Relaxed structures from a DFT study of interstitial As in LiTaO3 (R3c)

They can include metastable forms and reference structures, such as a clean host or a free molecule. Learned potentials proposed many of the starting structures, and made any amorphous part.

A periodic cell (AsLi16O48Ta16, charge -2, atomic moments summing to 0.8 μB), relaxed in r2SCAN:
81
Lattice="5.1374 -8.8982 0 -5.1374 -8.8982 0 -5.1374 -2.9661 -9.201" pbc="T T T"
O -3.384 -13.854 -9.068
Li -2.664 -7.421 -9.098
Li -7.232 -7.731 -8.868
Ta -5.084 -14.888 -8.631
Ta -2.591 -10.391 -8.561
Ta -7.754 -10.467 -8.486
Ta -5.115 -5.894 -8.545
O -6.811 -15.086 -7.573
O -1.598 -15.134 -7.562
O -1.6 -11.747 -7.583
O -4.244 -10.705 -7.594
O -4.141 -7.248 -7.556
O -4.268 -19.505 -7.521
O -4.135 -16.189 -7.523
O -6.789 -11.754 -7.481
O -7.068 -8.933 -7.504
O -1.973 -8.918 -7.507
O -4.482 -4.406 -7.516
O -4.775 -13.441 -7.283
Li -2.698 -13.418 -7.283
Li -0.046 -8.887 -6.955
Li -5.111 -8.961 -6.852
Li -2.529 -4.512 -6.797
Ta -2.6 -16.331 -6.192
Ta -5.173 -11.912 -6.185
Ta -0.067 -11.889 -6.208
Ta -2.57 -7.349 -6.246
O -3.585 -17.664 -5.255
O -1.049 -13.221 -5.262
O -5.773 -10.271 -5.314
O -3.58 -8.709 -5.26
O -0.913 -7.604 -5.272
O -3.259 -14.809 -5.244
O -3.532 -12.06 -5.202
O -0.701 -10.35 -5.225
O -6.08 -7.592 -5.241
O -3.178 -5.857 -5.247
O -3.607 -3.147 -5.154
O -6.226 -13.136 -5.125
Li -7.658 -10.365 -4.587
Li -2.64 -10.37 -4.645
Li -5.099 -5.941 -4.629
Li -0.088 -5.881 -4.647
Ta -2.609 -13.387 -3.936
Ta -5.133 -8.888 -3.93
Ta -0.04 -8.858 -3.949
Ta -2.607 -4.341 -3.78
O 0.652 -13.683 -3.183
O -1.748 -2.696 -3.179
O -1.635 -17.939 -2.971
O -4.252 -13.548 -2.965
O -1.933 -11.839 -2.982
O -4.106 -10.22 -2.962
O 1.01 -10.126 -2.982
O 0.633 -7.339 -2.98
O -1.677 -14.707 -2.908
O -1.65 -9.082 -2.929
O -4.519 -7.392 -2.932
O -1.601 -5.768 -2.921
Li -0.044 -11.749 -2.783
Li -5.131 -11.822 -2.358
Li -2.637 -7.386 -2.265
Li 2.555 -7.447 -2.298
Ta -0.062 -14.781 -1.597
Ta -2.552 -10.422 -1.636
Ta 2.577 -10.333 -1.637
Ta -0.004 -5.961 -1.634
As 1.81 -12.621 -1.281
O 1.904 -8.654 -0.819
O -0.888 -10.615 -0.691
O -0.848 -1.67 -0.688
O -1.012 -16.175 -0.646
O -3.539 -11.725 -0.647
O -3.201 -8.95 -0.601
O -1.027 -7.245 -0.62
O -3.575 -6.365 -0.635
O 1.613 -6.096 -0.614
O -0.531 -4.408 -0.645
O -0.898 -13.45 -0.515
Li -0.017 -17.768 -0.05
Li 0.076 -8.914 -0.03

A periodic cell (AsLi16O48Ta16, charge -3), relaxed in r2SCAN:
81
Lattice="5.1374 -8.8982 0 -5.1374 -8.8982 0 -5.1374 -2.9661 -9.201" pbc="T T T"
Li -5.251 -11.841 -9.095
As -5.229 -19.694 -8.792
Ta -5.126 -14.847 -8.467
Ta -2.541 -10.392 -8.548
Ta -5.144 -5.867 -8.477
Ta -7.864 -10.366 -8.44
Li -5.086 -8.919 -7.74
O -6.681 -11.75 -7.565
O -7.017 -8.758 -7.554
O -6.794 -15.031 -7.451
O -1.645 -14.973 -7.482
O -4.151 -16.179 -7.445
O -4.51 -13.357 -7.423
O -4.248 -10.617 -7.393
O -2.045 -8.824 -7.419
O -4.187 -7.191 -7.437
O -4.454 -4.432 -7.43
O -1.94 -11.657 -7.088
Li -2.62 -13.38 -6.76
Li -0.077 -8.833 -6.806
Li -2.546 -4.414 -6.788
O -3.606 -19.338 -6.709
Ta -0.03 -11.748 -6.35
Ta -2.528 -16.32 -6.203
Ta -5.209 -11.852 -6.201
Ta -2.595 -7.379 -6.174
Li -2.575 -10.486 -5.537
O -1.044 -13.085 -5.262
O -3.189 -14.754 -5.225
O -6.231 -13.209 -5.215
O -0.609 -10.225 -5.234
O -0.931 -7.574 -5.159
O -3.649 -12.066 -5.071
O -5.906 -10.375 -5.129
O -3.532 -8.786 -5.149
O -6.054 -7.591 -5.126
O -3.291 -5.96 -5.109
O -3.646 -3.325 -5.061
Li -2.749 -19.33 -4.952
O -3.507 -17.472 -5.033
Li -0.06 -14.676 -4.596
Li -0.015 -5.858 -4.52
Ta -5.106 -8.939 -4.011
Ta -2.505 -13.306 -3.92
Ta -0.039 -8.866 -3.855
Ta -2.641 -4.445 -3.831
O -1.363 -14.6 -3.148
O -1.818 -11.842 -2.874
O 0.975 -10.22 -2.882
O -1.626 -9.068 -2.855
O -1.524 -5.788 -2.923
O -1.572 -18.027 -2.787
Li -2.497 -16.235 -2.767
O -4.088 -13.622 -2.799
O -4.178 -10.241 -2.818
O -4.543 -7.533 -2.756
O 0.671 -7.385 -2.804
O -1.945 -2.962 -2.839
O 0.969 -13.64 -2.747
Li -0.01 -3.054 -2.269
Li 0.049 -11.945 -2.227
Li -2.56 -7.383 -2.141
Ta -2.512 -10.439 -1.628
Ta 2.522 -10.365 -1.599
Ta -0.078 -14.94 -1.491
Ta -0.053 -5.947 -1.532
Li -5.071 -9.231 -1.404
O -1.857 -15.674 -1.123
O -3.355 -6.069 -0.66
O -3.55 -11.708 -0.573
O 1.563 -11.73 -0.569
O -0.886 -10.64 -0.58
O -3.017 -8.909 -0.646
O -1.053 -7.25 -0.557
O -0.674 -4.352 -0.609
O -0.948 -1.735 -0.621
O -0.637 -13.332 -0.528
O 1.862 -8.958 -0.465
O 1.268 -6.06 -0.171
Li -2.544 -4.454 -0.03
Li 2.55 -4.533 -0.016

A periodic cell (AsLi16O48Ta16, charge -3), relaxed in r2SCAN:
81
Lattice="5.1374 -8.8982 0 -5.1374 -8.8982 0 -5.1374 -2.9661 -9.201" pbc="T T T"
Li -2.709 -16.223 -9.191
Li -2.669 -7.336 -9.144
Ta -7.731 -10.494 -8.573
Ta -5.116 -14.804 -8.538
Ta -2.658 -10.365 -8.454
Ta -5.265 -5.95 -8.425
O -3.979 -16.066 -7.701
O -4.092 -7.278 -7.554
Li -5.062 -17.746 -7.45
O -4.428 -13.332 -7.513
O -4.239 -10.569 -7.454
O -1.905 -8.875 -7.457
O -4.247 -19.574 -7.446
O -6.717 -15.089 -7.433
O -6.809 -11.76 -7.385
O -1.657 -11.686 -7.438
O -4.556 -4.474 -7.397
O -1.612 -15.195 -7.265
O -7.192 -9.086 -7.288
Li -2.524 -13.458 -7.062
Li -2.622 -4.544 -6.868
Li -5.165 -8.848 -6.754
Ta -5.119 -11.962 -6.227
Ta -0.084 -11.865 -6.194
Ta -2.616 -7.431 -6.164
Ta -2.661 -16.452 -6.072
O -4.377 -17.42 -5.774
Li -7.575 -10.563 -5.782
O -5.886 -7.642 -5.329
O -1.042 -13.251 -5.169
O -6.167 -13.213 -5.169
O -3.499 -12.169 -5.195
O -5.644 -10.439 -5.231
O -3.596 -8.752 -5.209
O -3.272 -5.856 -5.218
O -3.549 -3.151 -5.181
O -3.295 -14.877 -5.101
O -0.769 -10.486 -5.024
O -1.245 -7.54 -4.838
Li -5.161 -5.993 -4.701
Li -2.703 -10.41 -4.644
Li -0.08 -5.96 -4.492
Ta 0.031 -8.952 -3.984
As -2.573 -17.843 -3.909
Ta -2.592 -13.408 -3.889
Ta -2.643 -4.386 -3.88
Ta -5.221 -8.938 -3.848
O -3.931 -10.332 -3.158
Li -2.503 -7.439 -3.166
O -1.623 -14.725 -2.852
O -4.276 -13.57 -2.858
O 0.872 -13.557 -2.886
O -4.494 -7.361 -2.934
O -1.945 -11.964 -2.784
O -1.646 -9.104 -2.765
O 0.416 -7.365 -2.771
O -1.673 -5.712 -2.842
O -1.952 -2.968 -2.823
O 0.626 -10.221 -2.55
Li -5.125 -11.717 -2.349
Li -0.055 -11.933 -2.185
O -5.902 -9.53 -2.079
Li 2.345 -7.236 -2.099
Ta -2.641 -10.393 -1.672
Ta 2.521 -10.303 -1.687
Ta -0.022 -14.877 -1.591
Ta -0.103 -5.89 -1.568
Li -0.09 -8.965 -1.091
O -3.816 -11.653 -0.668
O 1.443 -11.7 -0.714
O 1.918 -8.746 -0.66
O -0.683 -13.357 -0.581
O 1.579 -6.093 -0.562
O -1.022 -16.119 -0.534
O -1.1 -10.627 -0.512
O -3.333 -8.932 -0.55
O -1.024 -7.278 -0.506
O -3.574 -6.15 -0.483
O -0.805 -4.473 -0.484
Li -0.173 -0.129 -0.318
O 3.788 -10.713 -0.149

A periodic cell (AsLi38O114Ta38, charge -3), relaxed in r2SCAN:
191
Lattice="7.706 10.3812 4.6005 12.8434 -1.483 -4.6005 -5.1374 11.8642 -4.6005" pbc="T T T"
Li 7.703 10.398 -9.145
O 8.367 8.946 -7.495
O 6.145 10.501 -7.524
O 8.603 11.674 -7.516
Li 10.284 8.927 -6.851
Li 7.714 13.353 -6.872
Li 5.144 8.89 -6.832
Ta 10.198 5.924 -6.209
Ta 2.572 10.383 -6.171
Ta 7.696 10.393 -6.166
Ta 10.277 14.784 -6.211
O 12.178 2.967 -5.266
O 11.841 9.073 -5.258
O 6.797 14.639 -5.266
O 9.212 4.605 -5.247
O 6.769 5.742 -5.209
O 11.825 5.651 -5.246
O 4.501 7.479 -5.236
O 9.631 7.469 -5.218
O 1.596 9.064 -5.162
O 6.714 9.052 -5.218
O -0.933 10.22 -5.206
O 4.214 10.192 -5.194
O 9.352 10.196 -5.226
O 1.922 11.908 -5.208
O 7.052 11.907 -5.196
O 12.168 11.945 -5.23
O 4.117 13.516 -5.227
O 9.264 13.495 -5.228
O 11.928 14.627 -5.226
O 9.712 16.362 -5.235
O 11.914 17.981 -5.173
Li 7.693 16.453 -5.082
Li 10.287 2.981 -4.701
Li 10.264 11.875 -4.551
Li 2.619 7.425 -4.462
Li 7.711 7.408 -4.54
Li 0.001 11.877 -4.541
Li 5.139 11.883 -4.539
Li 12.846 16.312 -4.545
Ta 10.275 -0.023 -3.876
Ta 7.672 4.406 -3.88
Ta 12.835 4.447 -3.907
Ta -0.028 8.915 -3.921
Ta 5.147 8.885 -3.86
Ta 10.304 8.921 -3.889
Ta -2.588 13.335 -3.882
Ta 2.605 13.375 -3.896
Ta 7.689 13.388 -3.88
Ta 12.857 13.367 -3.894
Ta 15.397 17.835 -3.881
Ta 10.266 17.818 -3.847
As 14.462 6.314 -3.615
O 10.986 3.976 -3.174
O 3.524 8.613 -2.955
O 0.577 10.488 -2.966
O 10.91 10.478 -2.958
O 8.623 -0.219 -2.909
O 5.749 1.543 -2.921
O 3.543 3.14 -2.904
O 8.59 3.083 -2.86
O 13.873 3.103 -2.95
O 6.014 4.273 -2.93
O 3.159 6.004 -2.886
O 8.372 5.962 -2.93
O 6.162 7.566 -2.923
O 11.268 7.659 -2.862
O -1.647 8.712 -2.89
O 8.64 8.698 -2.936
O 5.78 10.435 -2.904
O 16.013 10.457 -2.921
O -1.595 12.044 -2.912
O 3.576 12.028 -2.925
O 8.699 12.05 -2.931
O 13.826 12.074 -2.879
O 0.926 13.163 -2.927
O 6.054 13.176 -2.937
O 11.197 13.171 -2.929
O 16.343 13.158 -2.917
O -1.907 14.853 -2.917
O 3.235 14.887 -2.926
O 8.375 14.875 -2.889
O 13.49 14.903 -2.929
O 1.045 16.462 -2.947
O 6.12 16.458 -2.861
O 11.28 16.469 -2.916
O 16.381 16.459 -2.94
O 3.483 17.597 -2.912
O 8.658 17.606 -2.869
O 13.762 17.609 -2.911
O 10.942 19.324 -2.882
O 10.937 1.413 -2.834
O 0.937 7.67 -2.804
O 13.76 8.967 -2.766
O 5.697 19.334 -2.779
Li 2.557 10.34 -2.607
Li 10.427 5.811 -2.42
Li 7.648 19.27 -2.442
Li 7.658 1.445 -2.268
Li 5.083 5.973 -2.274
Li 7.712 10.394 -2.277
Li 0.023 14.868 -2.275
O 12.516 5.454 -2.198
Li 0.014 5.893 -2.249
Li 12.783 10.467 -2.207
Li 5.129 14.826 -2.24
Li 10.286 14.839 -2.247
Li 15.387 14.797 -2.237
Li 15.838 5.669 -1.919
Ta 10.285 2.966 -1.664
Ta 12.938 7.362 -1.727
Ta -0.006 2.943 -1.589
Ta 5.137 2.937 -1.608
Ta 7.763 7.405 -1.596
Ta 18.017 7.452 -1.589
Ta 15.437 11.805 -1.607
Ta 0.033 11.923 -1.58
Ta 5.136 11.855 -1.553
Ta 10.273 11.904 -1.591
Ta 7.707 16.305 -1.591
Ta 12.84 16.317 -1.574
Ta 2.585 16.361 -1.595
Ta 5.117 20.775 -1.563
Ta 2.486 7.454 -1.433
O 2.037 9.379 -1.08
O 1.491 5.858 -0.84
Li -0.06 8.859 -0.806
O 9.759 4.545 -0.664
O 1.878 0.071 -0.602
O 4.118 1.646 -0.619
O 1.643 2.759 -0.633
O 6.773 2.765 -0.613
O 4.505 4.5 -0.633
O 6.753 6.079 -0.629
O 4.244 7.206 -0.646
O 9.355 7.232 -0.583
O 14.524 7.205 -0.577
O 7.082 8.945 -0.635
O 17.34 8.937 -0.585
O 12.247 8.993 -0.619
O 9.309 10.537 -0.646
O 19.555 10.518 -0.615
O 6.823 11.681 -0.643
O 11.922 11.678 -0.634
O 17.082 11.659 -0.603
O 4.5 13.434 -0.649
O 9.635 13.418 -0.639
O 14.774 13.406 -0.629
O 1.574 15.007 -0.621
O 6.722 14.992 -0.604
O 11.833 15.002 -0.61
O 4.22 16.116 -0.619
O 9.35 16.135 -0.599
O 1.913 17.864 -0.622
O 7.063 17.852 -0.609
O 4.141 19.451 -0.567
O 1.706 20.587 -0.618
O 4.209 10.628 -0.51
O 14.452 10.584 -0.536
O 1.602 11.786 -0.542
O 11.922 6.435 -0.226
Li 2.558 4.43 -0.052
Li 7.763 4.468 0.04
Li 10.34 8.877 0.015
Li 15.405 8.898 -0.011
Li 12.85 13.33 0.023
Li 7.734 13.36 0.045
Li 5.125 17.789 0.016
Li 5.146 8.929 0.061
Li 2.598 13.359 0.069
Ta 5.178 5.919 0.67
Ta 10.349 5.945 0.716
Ta 2.439 10.294 0.666
Ta 12.813 10.32 0.683
Ta 7.746 10.386 0.693
Ta 5.138 14.825 0.717
Ta 10.263 14.872 0.75
O 8.392 11.917 1.649
O 8.59 14.587 1.617
O 3.6 5.633 1.706
O 5.779 7.467 1.675
O 8.714 9.062 1.682
O 13.835 9.051 1.711
O 3.758 9.268 1.701
O 6.161 10.215 1.724
O 11.181 10.186 1.698
O 6.121 13.479 1.667
O 5.77 16.371 1.655
Li 7.719 7.41 2.306
Li 5.089 11.835 2.265
Li 10.277 11.88 2.337

A periodic cell (AsLi38O114Ta38, charge -1), relaxed in r2SCAN:
191
Lattice="7.706 10.3812 4.6005 12.8434 -1.483 -4.6005 -5.1374 11.8642 -4.6005" pbc="T T T"
O 6.141 10.555 -7.512
O 8.622 11.67 -7.5
O 8.3 8.95 -7.404
Li 5.128 8.909 -6.869
Li 10.26 8.904 -6.949
Li 7.713 13.353 -6.857
Ta 10.266 5.929 -6.199
Ta 7.697 10.386 -6.163
Ta 2.619 10.46 -6.178
Ta 10.275 14.813 -6.194
O 12.187 3.028 -5.244
O 9.283 4.611 -5.217
O 6.783 5.732 -5.225
O 11.915 5.743 -5.222
O 4.473 7.48 -5.21
O 9.632 7.472 -5.218
O 1.633 9.132 -5.175
O 6.709 9.072 -5.174
O 11.846 9.069 -5.216
O 4.267 10.212 -5.22
O 9.351 10.22 -5.19
O 7.031 11.924 -5.204
O 12.187 11.923 -5.216
O 1.922 11.951 -5.208
O 4.139 13.499 -5.222
O 9.262 13.501 -5.225
O 6.791 14.617 -5.226
O 11.912 14.63 -5.217
O 9.634 16.362 -5.245
O 11.854 17.945 -5.245
O -0.94 10.212 -5.133
Li 10.268 2.975 -4.566
Li 7.701 7.405 -4.58
Li 12.846 7.427 -4.596
Li -5.092 11.849 -4.586
Li -0.013 11.891 -4.569
Li 10.281 11.892 -4.561
Li 7.693 16.305 -4.593
Li 12.867 16.318 -4.558
Li 2.554 7.426 -4.535
Li 5.144 11.888 -4.532
Ta 10.307 0.008 -3.9
Ta 7.707 4.448 -3.882
Ta 12.823 4.427 -3.917
Ta -0.01 8.946 -3.865
Ta 5.125 8.923 -3.875
Ta 10.265 8.912 -3.913
Ta -2.589 13.323 -3.897
Ta 7.702 13.331 -3.881
Ta 2.57 13.359 -3.865
Ta 12.86 13.364 -3.882
Ta 10.327 17.776 -3.915
Ta 15.427 17.806 -3.847
O 11.186 4.229 -2.958
O 8.339 5.997 -2.954
O 13.524 5.994 -2.991
O 6.187 16.406 -2.997
O 3.295 17.509 -3.049
O 8.693 -0.152 -2.889
O 10.953 1.541 -2.945
O 5.851 1.628 -2.932
O 8.712 3.121 -2.932
O 13.826 3.139 -2.924
O 3.593 3.158 -2.908
O 6.066 4.287 -2.91
O 3.214 6.005 -2.926
O 1.014 7.602 -2.914
O 6.123 7.571 -2.935
O 11.263 7.62 -2.896
O -1.638 8.696 -2.911
O 3.491 8.716 -2.905
O 8.653 8.704 -2.872
O 13.757 8.7 -2.918
O 0.668 10.446 -2.887
O 5.785 10.433 -2.895
O 10.924 10.401 -2.87
O 16.063 10.446 -2.921
O -1.567 12.042 -2.908
O 3.576 12.026 -2.918
O 8.713 12.01 -2.92
O 13.851 12.032 -2.931
O 6.056 13.144 -2.911
O 11.193 13.136 -2.923
O 0.924 13.154 -2.908
O 16.325 13.168 -2.937
O 8.389 14.823 -2.901
O -1.945 14.903 -2.933
O 3.223 14.858 -2.891
O 13.495 14.884 -2.919
O 11.309 16.449 -2.945
O 0.919 16.453 -2.891
O 16.374 16.466 -2.864
O 8.719 17.466 -2.927
O 13.715 17.62 -2.898
O 10.881 19.33 -2.909
Li 7.726 1.523 -2.252
Li 5.112 5.943 -2.252
Li 10.273 5.919 -2.259
Li 15.437 5.924 -2.284
Li 0.014 5.955 -2.297
Li 7.698 10.389 -2.256
Li -0.037 14.822 -2.268
Li 5.149 14.824 -2.29
Li 10.303 14.842 -2.26
Li 2.573 10.397 -2.243
Li 12.873 10.383 -2.234
Li 15.397 14.829 -2.244
O 5.274 18.745 -2.121
Li 8.277 19.037 -2.021
Ta 5.17 20.763 -1.653
Ta 10.285 2.946 -1.59
Ta 0.004 2.98 -1.606
Ta 5.144 3.008 -1.555
Ta 12.869 7.305 -1.637
Ta 2.556 7.434 -1.573
Ta 7.649 7.395 -1.6
Ta 17.992 7.446 -1.578
Ta 0.004 11.884 -1.571
Ta 5.135 11.875 -1.559
Ta 10.281 11.887 -1.586
Ta 15.416 11.872 -1.578
Ta 2.554 16.331 -1.605
Ta 7.715 16.267 -1.612
Ta 12.851 16.352 -1.584
O 11.813 5.947 -0.843
Li 10.221 8.837 -0.79
O 9.289 7.104 -0.677
O 1.948 0.128 -0.625
O 4.174 1.707 -0.569
O 1.641 2.793 -0.63
O 6.796 2.794 -0.601
O 9.599 4.444 -0.642
O 4.471 4.534 -0.627
O 1.561 6.088 -0.641
O 6.652 6.085 -0.636
O 4.201 7.234 -0.606
O 14.49 7.186 -0.623
O 7.066 8.941 -0.607
O 12.216 8.906 -0.578
O 1.918 8.969 -0.617
O 17.31 8.963 -0.618
O 9.273 10.54 -0.625
O 19.559 10.542 -0.644
O 4.129 10.552 -0.612
O 14.396 10.578 -0.637
O 1.648 11.684 -0.605
O 6.785 11.66 -0.61
O 11.942 11.675 -0.626
O 17.07 11.676 -0.631
O 4.483 13.409 -0.615
O 9.634 13.382 -0.601
O 14.765 13.419 -0.637
O 1.551 14.999 -0.625
O 6.69 14.984 -0.631
O 11.842 14.999 -0.625
O 4.214 16.145 -0.648
O 9.369 16.078 -0.633
O 7.221 17.839 -0.628
O 1.952 17.874 -0.615
O 1.591 20.586 -0.563
O 4.064 19.705 -0.374
Li 5.169 17.94 -0.343
Li 2.564 4.452 0.043
Li 7.68 4.464 0.025
Li 5.131 8.912 0.049
Li 15.351 8.926 0.046
Li 2.567 13.367 0.043
Li 7.699 13.352 0.041
Li 12.855 13.397 0.026
Ta 5.118 5.944 0.74
Ta 10.193 5.861 0.713
Ta 2.559 10.393 0.734
Ta 7.729 10.37 0.721
Ta 5.124 14.869 0.713
Ta 10.292 14.853 0.713
Ta 12.826 10.499 0.782
As 11.673 7.735 1.194
O 3.46 5.747 1.672
O 5.783 7.473 1.686
O 3.562 9.068 1.682
O 8.679 9.068 1.744
O 13.973 9.227 1.677
O 6.06 10.184 1.676
O 8.342 11.926 1.665
O 6.13 13.534 1.665
O 8.632 14.632 1.669
O 5.795 16.367 1.692
O 11.25 10.46 1.811
Li 7.701 7.382 2.32
Li 5.139 11.888 2.313
Li 10.237 11.963 2.394

A periodic cell (AsLi38O114Ta38, charge +1), relaxed in r2SCAN:
191
Lattice="7.706 10.3812 4.6005 12.8434 -1.483 -4.6005 -5.1374 11.8642 -4.6005" pbc="T T T"
Li 7.715 10.376 -9.154
O 8.346 8.942 -7.521
O 6.122 10.518 -7.525
O 8.601 11.65 -7.537
Li 10.248 8.884 -6.872
Li 7.688 13.324 -6.853
Li 5.123 8.889 -6.845
Ta 10.239 5.923 -6.178
Ta 7.684 10.364 -6.168
Ta 10.256 14.831 -6.169
Ta 2.567 10.352 -6.082
O 12.089 2.93 -5.221
O 9.239 4.589 -5.233
O 6.775 5.72 -5.214
O 11.882 5.688 -5.239
O 4.492 7.468 -5.181
O 9.632 7.462 -5.211
O 6.703 9.053 -5.21
O 11.857 9.078 -5.218
O -0.921 10.162 -5.213
O 4.216 10.172 -5.153
O 9.353 10.172 -5.229
O 1.91 11.903 -5.184
O 7.065 11.911 -5.221
O 12.168 11.943 -5.234
O 4.123 13.493 -5.212
O 9.278 13.494 -5.226
O 6.787 14.613 -5.233
O 11.916 14.645 -5.24
O 9.626 16.328 -5.167
O 1.578 9.038 -5.14
O 11.899 17.992 -5.13
Li 10.178 2.927 -4.556
Li 7.698 7.412 -4.577
Li 12.781 7.398 -4.599
Li -0.015 11.847 -4.583
Li 5.143 11.854 -4.57
Li 10.266 11.86 -4.55
Li 7.705 16.302 -4.545
Li 12.848 16.315 -4.54
Li 2.57 7.411 -4.379
Ta 12.719 4.313 -3.963
Ta 10.257 -0.017 -3.874
Ta 7.695 4.451 -3.865
Ta 10.289 8.924 -3.892
Ta -2.611 13.363 -3.896
Ta 2.559 13.351 -3.86
Ta 7.726 13.352 -3.884
Ta 12.823 13.365 -3.873
Ta 10.277 17.8 -3.898
Ta 15.407 17.791 -3.867
Ta -0.001 8.869 -3.814
Ta 5.129 8.874 -3.817
As 15.404 5.949 -3.117
O 13.382 5.961 -3.035
O 8.632 -0.238 -2.877
O 5.806 1.522 -2.941
O 10.899 1.504 -2.918
O 3.575 3.109 -2.919
O 8.69 3.112 -2.914
O 13.815 3.148 -2.903
O 6.048 4.248 -2.923
O 11.129 4.223 -2.931
O 8.378 5.977 -2.927
O 6.183 7.553 -2.913
O 11.308 7.608 -2.925
O -1.677 8.689 -2.906
O 8.646 8.7 -2.91
O 13.882 8.654 -2.907
O 5.806 10.434 -2.916
O 10.925 10.447 -2.937
O 16.016 10.435 -2.919
O 0.619 10.467 -2.928
O -1.599 12.023 -2.924
O 3.569 12.024 -2.926
O 8.712 12.028 -2.919
O 13.821 12.042 -2.908
O 16.333 13.127 -2.92
O 0.887 13.178 -2.937
O 6.056 13.16 -2.937
O 11.181 13.159 -2.916
O -1.953 14.861 -2.916
O 3.223 14.882 -2.912
O 8.351 14.874 -2.912
O 13.463 14.893 -2.916
O 1.034 16.44 -2.923
O 6.152 16.479 -2.913
O 11.27 16.501 -2.899
O 16.395 16.456 -2.926
O 3.506 17.596 -2.914
O 8.628 17.591 -2.913
O 13.767 17.595 -2.905
O 10.886 19.326 -2.865
O 3.151 5.958 -2.816
O 1.005 7.618 -2.824
O 3.532 8.64 -2.836
Li 2.56 10.319 -2.458
Li 7.715 1.46 -2.254
Li 0.029 5.936 -2.305
Li 5.102 5.946 -2.31
Li 10.294 5.932 -2.269
Li 7.719 10.391 -2.269
Li 12.831 10.392 -2.284
Li 15.389 14.83 -2.259
Li -0.022 14.852 -2.258
Li 5.149 14.852 -2.261
Li 10.274 14.841 -2.229
Li 7.703 19.283 -2.242
Ta -0.022 2.9 -1.617
Ta 5.149 2.932 -1.594
Ta 10.258 2.947 -1.562
Ta 7.763 7.428 -1.605
Ta 12.838 7.425 -1.568
Ta 18.004 7.397 -1.565
Li 15.425 8.88 -1.592
Ta -0.076 11.912 -1.638
Ta 5.184 11.905 -1.616
Ta 10.278 11.88 -1.562
Ta 15.399 11.89 -1.579
Ta 2.583 16.319 -1.561
Ta 7.728 16.33 -1.568
Ta 12.824 16.326 -1.556
Ta 5.153 20.748 -1.56
Ta 2.565 7.4 -1.325
O 1.836 9.123 -0.761
O 1.45 5.955 -0.691
O 4.381 7.177 -0.702
O 4.153 10.556 -0.682
O 1.634 11.839 -0.655
O 1.921 0.046 -0.635
O 4.122 1.64 -0.626
O 6.798 2.746 -0.632
O 1.618 2.76 -0.619
O 4.53 4.48 -0.649
O 9.651 4.487 -0.605
O 6.813 6.044 -0.604
O 11.878 6.08 -0.628
O 9.399 7.205 -0.637
O 14.494 7.339 -0.562
O 7.077 8.923 -0.612
O 12.187 8.945 -0.637
O 17.226 8.931 -0.64
O 9.285 10.536 -0.626
O 14.463 10.451 -0.641
O 19.515 10.495 -0.638
O 11.947 11.648 -0.631
O 17.034 11.642 -0.612
O 6.797 11.653 -0.624
O 4.496 13.402 -0.63
O 9.636 13.388 -0.608
O 14.74 13.387 -0.608
O 1.56 15.02 -0.601
O 6.703 14.996 -0.62
O 11.824 15.012 -0.587
O 4.223 16.108 -0.609
O 9.351 16.107 -0.584
O 7.075 17.842 -0.586
O 1.921 17.863 -0.635
O 4.134 19.437 -0.613
O 1.659 20.582 -0.625
Li 2.599 4.412 0.005
Li 7.775 4.392 0.041
Li 5.163 8.929 0.021
Li 10.279 8.896 0.05
Li 7.723 13.353 0.02
Li 12.817 13.36 0.035
Li 2.583 13.463 0.05
Li 5.146 17.799 0.043
Li 15.39 8.899 0.487
Ta 2.536 10.544 0.461
Ta 5.278 5.876 0.626
Ta 10.287 5.932 0.733
Ta 7.723 10.352 0.717
Ta 12.849 10.374 0.721
Ta 5.157 14.828 0.719
Ta 10.271 14.851 0.776
O 3.512 5.607 1.538
O 3.637 9.263 1.594
O 5.708 7.439 1.693
O 10.94 7.461 1.681
O 8.729 9.039 1.665
O 13.846 9.074 1.728
O 6.098 10.168 1.697
O 11.215 10.166 1.674
O 8.367 11.893 1.684
O 6.129 13.469 1.661
O 8.594 14.591 1.68
O 5.781 16.353 1.681
Li 7.716 7.414 2.346
Li 5.117 11.844 2.311
Li 10.29 11.85 2.327
